Relaxed structures: TaMoSe4

Sheets with different numbers of (010) layers were taken from layered TaMoSe4, stacked as in the bulk. Indices refer to the conventional cell of the ordered crystal (Pmmn). On the hexagonal axes of the simpler crystal in which Mo and Ta aren't told apart, (010) is of the type {0001}. Each sheet stands free in vacuum, and its atoms and in-plane lattice relaxed.

A sheet of TaMoSe4 (Pmmn), 1 layer, relaxed in PBE+D3(BJ) (VASP):
6
Lattice="5.8415 0 0 0 3.367 0 0 0 16.3758" pbc="T T F"
Se 0.466 0 6.52
Se 3.431 1.684 6.506
Ta 2.442 0 8.188
Mo 5.358 1.684 8.188
Se 0.466 0 9.856
Se 3.431 1.684 9.87

A sheet of TaMoSe4 (Pmmn), 2 layers, relaxed in PBE+D3(BJ) (VASP):
12
Lattice="5.8279 0 0 0 3.3594 0 0 0 22.6606" pbc="T T F"
Se 0.467 0 6.51
Se 3.429 1.68 6.483
Ta 2.446 0 8.176
Mo 5.344 1.68 8.183
Se 0.471 0 9.839
Se 3.424 1.68 9.857
Se 2.404 0 12.803
Se 5.357 1.68 12.822
Mo 0.484 0 14.478
Ta 3.382 1.68 14.485
Se 2.399 0 16.178
Se 5.361 1.68 16.151
